Computed properties of CrMn2AlB4 (Pmmm)

The starting structure is a calculated one, made by putting other elements into a structure from the Materials Project or the Crystallography Open Database and relaxing it with the learned potential PET-OMat.

How was it computed?
Structure relaxed by r2SCAN in our DFT code. Relaxed separately: the hybrid HSE06 (our DFT code) and PBEsol (our DFT code).

Computing times, on virtual CPUs of a shared AMD EPYC server
Method | k-points | One run
r2SCAN (our DFT code) | 14×13×5 | 58 s on 1 CPU
PBEsol (our DFT code) | 14×13×5 | 35 s on 1 CPU
rSCAN (VASP) | 14×13×5 | not given
OFR2 (VASP) | 14×13×5 | not given
HSE06 (our DFT code) | 11×11×4 | 43 s on 4 CPUs
HSE12s (our DFT code) | 11×11×4 | 40 s on 4 CPUs
PBEsol+DMFT (w2dynamics) | 12×12×4 | not given
One run is the wall time to compute the 8-atom cell from scratch, at fixed geometry with those k-points, plus any analysis of its bands, orbitals and charges, which differs between methods. DMFT's k-points and times are for primitive cells, which can have fewer atoms, and one run covers its bands and all the iterations of its loop.

The properties listed below are for a state with no moment on Cr or Mn. The formation energy's elemental references include antiferromagnetic fcc Mn. HSE06 tends to make a metal's bands too wide and its moments too large, so a GGA is often nearer to measurement. The density of states is a broadened average over interpolated bands, and can be 20% or more from the value at the Fermi level itself.

Where are the atoms?
The crystal is orthorhombic (Pmmm). Its primitive cell in POSCAR format:
CrMn2AlB4
1.0
2.8102 0 0
0 2.9218 0
0 0 8.0734
B Al Cr Mn
4 1 1 2
Direct
0.5 0 0.2224
0.5 0 0.7776
0.5 0.5 0.1082
0.5 0.5 0.8918
0.5 0 0.5
0 0 0
0 0.5 0.304
0 0.5 0.696

What is known of its stability?
At 0 K, PBEsol finds no imaginary vibration at the zone centre.

What does the calculation predict?
Formation energy (eV/atom): r2SCAN gives −0.319, HSE06 gives 0.097, PBEsol gives −0.491
Volume per atom (Å³): r2SCAN gives 8.29, HSE06 gives 8.15, PBEsol gives 8.27
Bulk modulus (GPa): r2SCAN gives 270, HSE06 gives 288, PBEsol gives 234
Density of states at E_F (states/eV per atom): r2SCAN gives 0.48, HSE06 gives 0.19, PBEsol gives 0.67
Shear modulus (GPa): r2SCAN gives 196, HSE06 gives 216, PBEsol gives 164
Debye temperature from elasticity (K): r2SCAN gives 943, HSE06 gives 988, PBEsol gives 864

It has no band gap in r2SCAN, and the states at the Fermi level are mainly Mn d and Cr d. It has none in HSE06 or HSE12s either. Dynamical mean-field theory (PBEsol+DMFT in w2dynamics; U = 4.5 eV and J = 0.7 eV on Cr d; U = 6 eV and J = 0.76 eV on Mn d) describes the paramagnet at 600 K. Such results depend on U and J. The paramagnet is a Fermi liquid. It has a mass enhancement of 1.6 and no large unscreened d moment.